Relaxed structures: WAlO4

In WAlO4, a fraction x of the W atoms was replaced by Mo. Every composition used one cell of 18 atoms with 3 of these sites, and the atoms and the lattice relaxed.

MoW2Al3O12 (C2/m), unstable to distortion according to a learned potential, relaxed in PBEsol (VASP):
{"group": "C2/m", "cell": {"a": 8.497, "b": 6.68, "c": 6.951, "beta": 114.34}, "sites": [["Al", "2d", 0, 0.5, 0.5], ["Al", "4i", 0.1666, 0, 0.1704], ["Mo", "2b", 0, 0.5, 0], ["O", "4h", 0, 0.1915, 0.5], ["O", "4i", 0.0685, 0, 0.8715], ["O", "4i", 0.0992, 0.5, 0.7961], ["O", "4i", 0.228, 0.5, 0.5308], ["O", "8j", 0.1706, 0.2805, 0.1718], ["W", "4i", 0.1822, 0, 0.6839]]}

Mo2WAl3O12 (C2/m), relaxed in PBEsol (VASP):
{"group": "C2/m", "cell": {"a": 8.517, "b": 6.645, "c": 6.941, "beta": 113.77}, "sites": [["Al", "2a", 0, 0, 0], ["Al", "4i", 0.1663, 0.5, 0.664], ["Mo", "4i", 0.1467, 0.5, 0.1455], ["O", "4g", 0, 0.2748, 0], ["O", "4i", 0.0642, 0.5, 0.3672], ["O", "4i", 0.1043, 0, 0.2991], ["O", "4i", 0.237, 0, 0.0385], ["O", "8j", 0.162, 0.2003, 0.6633], ["W", "2c", 0, 0, 0.5]]}

MoAlO4 (Cmmm), relaxed in PBEsol (VASP):
{"group": "Cmmm", "cell": {"a": 6.336, "b": 6.621, "c": 2.817}, "sites": [["Al", "2a", 0, 0, 0], ["Mo", "2c", 0, 0.5, 0.5], ["O", "4h", 0.1998, 0, 0.5], ["O", "4i", 0, 0.2864, 0]]}
